Sc4C2SbP (P-6m2)

The starting structure is a calculated one from the Open Quantum Materials Database.

How was it computed?
Our DFT code relaxed the cell in r2SCAN, with our DFT code's soft PAW datasets, plane waves to 500 eV, Gaussian smearing of 0.1 eV. A copy was also relaxed with the hybrid HSE06 (our DFT code), PBEsol (our DFT code) and the machine-learned potential PET-OMat-S.

Computing times, on virtual CPUs of a shared AMD EPYC server
Method | k-points | One run
r2SCAN (our DFT code) | 13×13×3 | 54 s on 1 CPU
PBEsol (our DFT code) | 13×13×3 | 21 s on 1 CPU
r2SCAN+rVV10 (our DFT code) | 13×13×3 | 28 s on 1 CPU
r2SCAN-L (VASP) | 13×13×3 | not given
HISS (our DFT code) | 11×11×3 | 48 s on 6 CPUs
HSE06 (our DFT code) | 11×11×3 | 39 s on 6 CPUs
PET-OMat-S | n/a | under 1 s on 1 CPU
One run is the wall time to compute the 8-atom cell from scratch, at fixed geometry with those k-points, plus any analysis of its bands, orbitals and charges, which differs between methods.

The formation energy's elemental references include diamond-cubic C and orthorhombic P. HSE06 tends to make a metal's bands too wide and its moments too large, so a GGA is often nearer to measurement. The density of states is a broadened average over interpolated bands, and can be 20% or more from the value at the Fermi level itself.

Where are the atoms?
The crystal is hexagonal (P-6m2). Its primitive cell in extended XYZ format, in Å:
8
Lattice="3.4189 0 0 -1.7094 2.9608 0 0 0 13.3957" pbc="T T T"
C 1.709 0.987 3.562
C 1.709 0.987 9.833
P 0 1.974 6.698
Sc 0 0 4.886
Sc 0 0 8.51
Sc 0 1.974 2.444
Sc 0 1.974 10.952
Sb 0 0 0

What does the calculation predict?
Property | r2SCAN | HSE06 | PBEsol | PET-OMat-S
Formation energy (eV/atom) | −0.994 | −0.958 | −0.868 | −0.833
Volume per atom (Å³) | 16.95 | 16.86 | 16.39 | 16.98
Bulk modulus (GPa) | n/a | n/a | 111 | 101
Density of states at E_F (states/eV per atom) | 0.22 | 0.17 | 0.29 | n/a
Shear modulus (GPa) | n/a | n/a | 55 | 52
Debye temperature from elasticity (K) | n/a | n/a | 457 | 446

It has no band gap in r2SCAN, and the states at the Fermi level are mainly Sc d, P p and Sb p. It has none in HISS or HSE06 either.

What is known of its stability?
At 0 K, PBEsol finds an imaginary vibration in a supercell of 256 atoms, which may only come from too few k-points, though HSE06 finds no imaginary vibration at the zone centre.